Relaxed structures: CaB2C2

Films of CaB2C2 with (100) faces were cut to different thicknesses. Each has the bulk's composition, and bare surfaces. The in-plane lattice was held at the bulk's, and all atoms relaxed.

CaB2C2 (I4/mcm), relaxed in GAM (VASP):
{"group": "I4/mcm", "cell": {"a": 5.343, "c": 7.475}, "sites": [["B", "8h", 0.1363, 0.3637, 0], ["C", "8h", 0.1603, 0.3397, 0.5], ["Ca", "4a", 0, 0, 0.25]]}

CaB2C2 (I4/mcm), relaxed in LDA (CP2K):
{"group": "I4/mcm", "cell": {"a": 5.302, "c": 7.155}, "sites": [["B", "8h", 0.1385, 0.3615, 0], ["C", "8h", 0.1597, 0.3403, 0.5], ["Ca", "4a", 0, 0, 0.25]]}

The (100) surface of CaB2C2 (I4/mcm), 5.3 Å film, relaxed in HSE06 (our DFT code):
20
Lattice="5.3356 0 0 0 7.4223 0 0 0 17.3788" pbc="T T F"
C 4.167 0 6.567
C 1.168 3.711 6.567
B 0.215 0 6.829
B 5.12 3.711 6.829
Ca 2.668 1.856 7.125
Ca 2.668 5.567 7.125
B 4.57 0 8.142
B 0.766 3.711 8.142
C 0.884 0 8.156
C 4.451 3.711 8.156
B 1.902 0 9.237
C 3.552 0 9.223
C 1.784 3.711 9.223
B 3.434 3.711 9.237
Ca 0 1.856 10.253
Ca 0 5.567 10.253
B 2.883 0 10.55
B 2.453 3.711 10.55
C 1.499 0 10.812
C 3.836 3.711 10.812

The (100) surface of CaB2C2 (I4/mcm), 5.3 Å film, relaxed in PBEsol (our DFT code):
20
Lattice="5.3432 0 0 0 7.2437 0 0 0 17.3788" pbc="T T F"
C 4.182 0 6.563
C 1.162 3.622 6.563
B 0.236 0 6.82
B 5.107 3.622 6.82
Ca 2.672 1.811 7.155
Ca 2.672 5.433 7.155
B 4.593 0 8.137
B 0.75 3.622 8.137
C 0.895 0 8.163
C 4.448 3.622 8.163
B 1.921 0 9.242
C 3.567 0 9.216
C 1.777 3.622 9.216
B 3.422 3.622 9.242
Ca 0 1.811 10.223
Ca 0 5.433 10.223
B 2.907 0 10.559
B 2.436 3.622 10.559
C 1.51 0 10.816
C 3.833 3.622 10.816

The (100) surface of CaB2C2 (I4/mcm), 5.3 Å film, relaxed in r2SCAN (our DFT code):
20
Lattice="5.3424 0 0 0 7.3896 0 0 0 17.3788" pbc="T T F"
C 4.185 0 6.559
C 1.157 3.695 6.559
B 0.232 0 6.829
B 5.11 3.695 6.829
Ca 2.671 1.847 7.125
Ca 2.671 5.542 7.125
B 4.583 0 8.135
B 0.759 3.695 8.135
C 0.895 0 8.161
C 4.447 3.695 8.161
B 1.912 0 9.243
C 3.566 0 9.218
C 1.776 3.695 9.218
B 3.43 3.695 9.243
Ca 0 1.847 10.254
Ca 0 5.542 10.254
B 2.903 0 10.549
B 2.439 3.695 10.549
C 1.514 0 10.82
C 3.829 3.695 10.82

The (100) surface of CaB2C2 (I4/mcm), 5.3 Å film, relaxed in GAM (VASP):
20
Lattice="5.3424 0 0 0 7.4758 0 0 0 17.3788" pbc="T T F"
C 4.169 0 6.553
C 1.173 3.738 6.553
B 0.231 0 6.829
B 5.111 3.738 6.829
Ca 2.671 1.869 7.099
Ca 2.671 5.607 7.099
B 4.583 0 8.123
B 0.76 3.738 8.123
C 0.891 0 8.164
C 4.451 3.738 8.164
C 3.562 0 9.215
C 1.78 3.738 9.215
B 1.911 0 9.256
B 3.431 3.738 9.256
Ca 0 1.869 10.28
Ca 0 5.607 10.28
B 2.903 0 10.55
B 2.44 3.738 10.55
C 1.498 0 10.826
C 3.844 3.738 10.826

The (100) surface of CaB2C2 (I4/mcm), 5.3 Å film, relaxed in LDA (CP2K):
20
Lattice="5.3024 0 0 0 7.1545 0 0 0 17.3788" pbc="T T F"
C 4.164 0 6.582
C 1.138 3.577 6.582
B 0.249 0 6.832
B 5.054 3.577 6.832
Ca 2.651 1.789 7.16
Ca 2.651 5.366 7.16
B 4.57 0 8.142
B 0.733 3.577 8.142
C 0.901 0 8.164
C 4.401 3.577 8.164
B 1.919 0 9.237
C 3.552 0 9.215
C 1.75 3.577 9.215
B 3.384 3.577 9.237
Ca 0 1.789 10.219
Ca 0 5.366 10.219
B 2.9 0 10.547
B 2.403 3.577 10.547
C 1.513 0 10.797
C 3.789 3.577 10.797

The (100) surface of CaB2C2 (I4/mcm), 8.0 Å film, relaxed in HSE06 (our DFT code):
30
Lattice="5.3356 0 0 0 7.4223 0 0 0 20.0502" pbc="T T F"
C 4.188 0 6.548
C 1.147 3.711 6.548
B 0.232 0 6.837
B 5.104 3.711 6.837
Ca 2.668 1.856 7.16
Ca 2.668 5.567 7.16
B 4.554 0 8.119
B 0.782 3.711 8.119
C 0.886 0 8.179
C 4.45 3.711 8.179
B 1.952 0 9.245
C 3.531 0 9.22
C 1.804 3.711 9.22
B 3.383 3.711 9.245
Ca 0 1.856 10.025
Ca 0 5.567 10.025
C 1.804 0 10.83
B 3.383 0 10.805
B 1.952 3.711 10.805
C 3.531 3.711 10.83
B 0.782 0 11.931
C 4.45 0 11.871
C 0.886 3.711 11.871
B 4.554 3.711 11.931
Ca 2.668 1.856 12.891
Ca 2.668 5.567 12.891
B 5.104 0 13.213
B 0.232 3.711 13.213
C 1.147 0 13.502
C 4.188 3.711 13.502

The (100) surface of CaB2C2 (I4/mcm), 8.0 Å film, relaxed in PBEsol (our DFT code):
30
Lattice="5.3432 0 0 0 7.2437 0 0 0 20.0502" pbc="T T F"
C 4.193 0 6.543
C 1.15 3.622 6.543
B 0.243 0 6.827
B 5.1 3.622 6.827
Ca 2.672 1.811 7.189
Ca 2.672 5.433 7.189
B 4.568 0 8.113
B 0.775 3.622 8.113
C 0.888 0 8.182
C 4.456 3.622 8.182
B 1.957 0 9.248
C 3.538 0 9.215
C 1.805 3.622 9.215
B 3.386 3.622 9.248
Ca 0 1.811 10.025
Ca 0 5.433 10.025
C 1.805 0 10.835
B 3.386 0 10.802
B 1.957 3.622 10.802
C 3.538 3.622 10.835
B 0.775 0 11.937
C 4.456 0 11.868
C 0.888 3.622 11.868
B 4.568 3.622 11.937
Ca 2.672 1.811 12.861
Ca 2.672 5.433 12.861
B 5.1 0 13.223
B 0.243 3.622 13.223
C 1.15 0 13.507
C 4.193 3.622 13.507

The (100) surface of CaB2C2 (I4/mcm), 8.0 Å film, relaxed in r2SCAN (our DFT code):
30
Lattice="5.3424 0 0 0 7.3896 0 0 0 20.0502" pbc="T T F"
C 4.199 0 6.538
C 1.144 3.695 6.538
B 0.241 0 6.836
B 5.101 3.695 6.836
Ca 2.671 1.847 7.155
Ca 2.671 5.542 7.155
B 4.559 0 8.111
B 0.783 3.695 8.111
C 0.889 0 8.181
C 4.453 3.695 8.181
B 1.957 0 9.247
C 3.537 0 9.216
C 1.805 3.695 9.216
B 3.386 3.695 9.247
Ca 0 1.847 10.025
Ca 0 5.542 10.025
C 1.805 0 10.834
B 3.386 0 10.803
B 1.957 3.695 10.803
C 3.537 3.695 10.834
B 0.783 0 11.939
C 4.453 0 11.869
C 0.889 3.695 11.869
B 4.559 3.695 11.939
Ca 2.671 1.847 12.895
Ca 2.671 5.542 12.895
B 5.101 0 13.214
B 0.241 3.695 13.214
C 1.144 0 13.512
C 4.199 3.695 13.512

The (100) surface of CaB2C2 (I4/mcm), 8.0 Å film, relaxed in GAM (VASP):
30
Lattice="5.3424 0 0 0 7.4758 0 0 0 20.0502" pbc="T T F"
C 4.186 0 6.532
C 1.157 3.738 6.532
B 0.242 0 6.836
B 5.1 3.738 6.836
Ca 2.671 1.869 7.129
Ca 2.671 5.607 7.129
B 4.564 0 8.104
B 0.778 3.738 8.104
C 0.886 0 8.188
C 4.457 3.738 8.188
C 3.537 0 9.213
C 1.806 3.738 9.213
B 1.962 0 9.26
B 3.38 3.738 9.26
Ca 0 1.869 10.025
Ca 0 5.607 10.025
C 1.806 0 10.838
B 3.38 0 10.79
B 1.962 3.738 10.79
C 3.537 3.738 10.838
B 0.778 0 11.946
C 4.457 0 11.862
C 0.886 3.738 11.862
B 4.564 3.738 11.946
Ca 2.671 1.869 12.921
Ca 2.671 5.607 12.921
B 5.1 0 13.214
B 0.242 3.738 13.214
C 1.157 0 13.518
C 4.186 3.738 13.518

The (100) surface of CaB2C2 (I4/mcm), 8.0 Å film, relaxed in LDA (CP2K):
30
Lattice="5.3024 0 0 0 7.1545 0 0 0 20.0502" pbc="T T F"
C 4.169 0 6.572
C 1.133 3.577 6.572
B 0.249 0 6.849
B 5.054 3.577 6.849
Ca 2.651 1.789 7.211
Ca 2.651 5.366 7.211
B 4.538 0 8.129
B 0.765 3.577 8.129
C 0.883 0 8.195
C 4.419 3.577 8.195
C 3.513 0 9.221
C 1.789 3.577 9.221
B 1.941 0 9.253
B 3.361 3.577 9.253
Ca 0 1.789 10.025
Ca 0 5.366 10.025
C 1.789 0 10.829
B 3.361 0 10.797
B 1.941 3.577 10.797
C 3.513 3.577 10.829
B 0.765 0 11.921
C 4.419 0 11.855
C 0.883 3.577 11.855
B 4.538 3.577 11.921
Ca 2.651 1.789 12.84
Ca 2.651 5.366 12.84
B 5.054 0 13.201
B 0.249 3.577 13.201
C 1.133 0 13.478
C 4.169 3.577 13.478

The (100) surface of CaB2C2 (I4/mcm), 10.7 Å film, relaxed in HSE06 (our DFT code):
40
Lattice="5.3356 0 0 0 7.4223 0 0 0 22.7215" pbc="T T F"
C 4.193 0 6.544
C 1.143 3.711 6.544
B 0.236 0 6.842
B 5.1 3.711 6.842
Ca 2.668 1.856 7.163
Ca 2.668 5.567 7.163
B 4.546 0 8.112
B 0.79 3.711 8.112
C 0.88 0 8.188
C 4.456 3.711 8.188
C 3.518 0 9.209
C 1.818 3.711 9.209
B 1.945 0 9.255
B 3.391 3.711 9.255
Ca 0 1.856 10.042
Ca 0 5.567 10.042
B 3.393 0 10.785
B 1.943 3.711 10.785
C 1.794 0 10.854
C 3.542 3.711 10.854
B 0.725 0 11.936
C 4.462 0 11.867
C 0.874 3.711 11.867
B 4.61 3.711 11.936
Ca 2.668 1.856 12.679
Ca 2.668 5.567 12.679
C 0.85 0 13.512
B 4.613 0 13.467
B 0.723 3.711 13.467
C 4.486 3.711 13.512
C 3.548 0 14.534
C 1.788 3.711 14.534
B 1.878 0 14.61
B 3.458 3.711 14.61
Ca 0 1.856 15.559
Ca 0 5.567 15.559
B 2.904 0 15.88
B 2.432 3.711 15.88
C 1.525 0 16.177
C 3.811 3.711 16.177

The (100) surface of CaB2C2 (I4/mcm), 10.7 Å film, relaxed in PBEsol (our DFT code):
40
Lattice="5.3432 0 0 0 7.2437 0 0 0 22.7215" pbc="T T F"
C 4.202 0 6.538
C 1.142 3.622 6.538
B 0.252 0 6.83
B 5.091 3.622 6.83
Ca 2.672 1.811 7.188
Ca 2.672 5.433 7.188
B 4.567 0 8.105
B 0.776 3.622 8.105
C 0.887 0 8.189
C 4.456 3.622 8.189
C 3.531 0 9.203
C 1.812 3.622 9.203
B 1.955 0 9.256
B 3.388 3.622 9.256
Ca 0 1.811 10.044
Ca 0 5.433 10.044
B 3.401 0 10.782
B 1.942 3.622 10.782
C 1.801 0 10.856
C 3.543 3.622 10.856
B 0.73 0 11.94
C 4.472 0 11.865
C 0.871 3.622 11.865
B 4.613 3.622 11.94
Ca 2.672 1.811 12.677
Ca 2.672 5.433 12.677
C 0.859 0 13.519
B 4.627 0 13.466
B 0.716 3.622 13.466
C 4.484 3.622 13.519
C 3.559 0 14.532
C 1.785 3.622 14.532
B 1.895 0 14.616
B 3.448 3.622 14.616
Ca 0 1.811 15.534
Ca 0 5.433 15.534
B 2.924 0 15.891
B 2.42 3.622 15.891
C 1.53 0 16.183
C 3.813 3.622 16.183

The (100) surface of CaB2C2 (I4/mcm), 10.7 Å film, relaxed in r2SCAN (our DFT code):
40
Lattice="5.3424 0 0 0 7.3896 0 0 0 22.7215" pbc="T T F"
C 4.207 0 6.532
C 1.136 3.695 6.532
B 0.249 0 6.838
B 5.093 3.695 6.838
Ca 2.671 1.847 7.153
Ca 2.671 5.542 7.153
B 4.555 0 8.101
B 0.787 3.695 8.101
C 0.889 0 8.187
C 4.454 3.695 8.187
C 3.529 0 9.203
C 1.813 3.695 9.203
B 1.955 0 9.253
B 3.388 3.695 9.253
Ca 0 1.847 10.038
Ca 0 5.542 10.038
B 3.402 0 10.783
B 1.941 3.695 10.783
C 1.8 0 10.855
C 3.542 3.695 10.855
B 0.731 0 11.938
C 4.472 0 11.866
C 0.871 3.695 11.866
B 4.612 3.695 11.938
Ca 2.671 1.847 12.684
Ca 2.671 5.542 12.684
C 0.858 0 13.518
B 4.626 0 13.468
B 0.716 3.695 13.468
C 4.484 3.695 13.518
C 3.56 0 14.535
C 1.782 3.695 14.535
B 1.884 0 14.62
B 3.458 3.695 14.62
Ca 0 1.847 15.568
Ca 0 5.542 15.568
B 2.921 0 15.883
B 2.422 3.695 15.883
C 1.535 0 16.189
C 3.807 3.695 16.189

The (100) surface of CaB2C2 (I4/mcm), 10.7 Å film, relaxed in GAM (VASP):
40
Lattice="5.3424 0 0 0 7.4758 0 0 0 22.7215" pbc="T T F"
C 4.193 0 6.527
C 1.15 3.738 6.527
B 0.25 0 6.839
B 5.093 3.738 6.839
Ca 2.671 1.869 7.13
Ca 2.671 5.607 7.13
B 4.56 0 8.096
B 0.782 3.738 8.096
C 0.884 0 8.195
C 4.459 3.738 8.195
C 3.527 0 9.201
C 1.815 3.738 9.201
B 1.959 0 9.269
B 3.384 3.738 9.269
Ca 0 1.869 10.04
Ca 0 5.607 10.04
B 3.389 0 10.772
B 1.954 3.738 10.772
C 1.796 0 10.86
C 3.547 3.738 10.86
B 0.718 0 11.949
C 4.467 0 11.862
C 0.876 3.738 11.862
B 4.625 3.738 11.949
Ca 2.671 1.869 12.681
Ca 2.671 5.607 12.681
C 0.856 0 13.521
B 4.63 0 13.452
B 0.712 3.738 13.452
C 4.487 3.738 13.521
C 3.555 0 14.526
C 1.788 3.738 14.526
B 1.889 0 14.626
B 3.454 3.738 14.626
Ca 0 1.869 15.592
Ca 0 5.607 15.592
B 2.921 0 15.882
B 2.422 3.738 15.882
C 1.521 0 16.195
C 3.821 3.738 16.195

The (100) surface of CaB2C2 (I4/mcm), 10.7 Å film, relaxed in LDA (CP2K):
40
Lattice="5.3024 0 0 0 7.1545 0 0 0 22.7215" pbc="T T F"
C 4.179 0 6.578
C 1.124 3.577 6.578
B 0.259 0 6.862
B 5.043 3.577 6.862
Ca 2.651 1.789 7.219
Ca 2.651 5.366 7.219
B 4.538 0 8.132
B 0.764 3.577 8.132
C 0.884 0 8.212
C 4.418 3.577 8.212
C 3.508 0 9.219
C 1.794 3.577 9.219
B 1.942 0 9.271
B 3.36 3.577 9.271
Ca 0 1.789 10.056
Ca 0 5.366 10.056
B 3.379 0 10.787
B 1.923 3.577 10.787
C 1.79 0 10.86
C 3.512 3.577 10.86
B 0.728 0 11.934
C 4.441 0 11.862
C 0.861 3.577 11.862
B 4.574 3.577 11.934
Ca 2.651 1.789 12.665
Ca 2.651 5.366 12.665
C 0.857 0 13.502
B 4.594 0 13.451
B 0.709 3.577 13.451
C 4.445 3.577 13.502
C 3.536 0 14.509
C 1.767 3.577 14.509
B 1.887 0 14.59
B 3.415 3.577 14.59
Ca 0 1.789 15.502
Ca 0 5.366 15.502
B 2.91 0 15.859
B 2.392 3.577 15.859
C 1.528 0 16.144
C 3.775 3.577 16.144
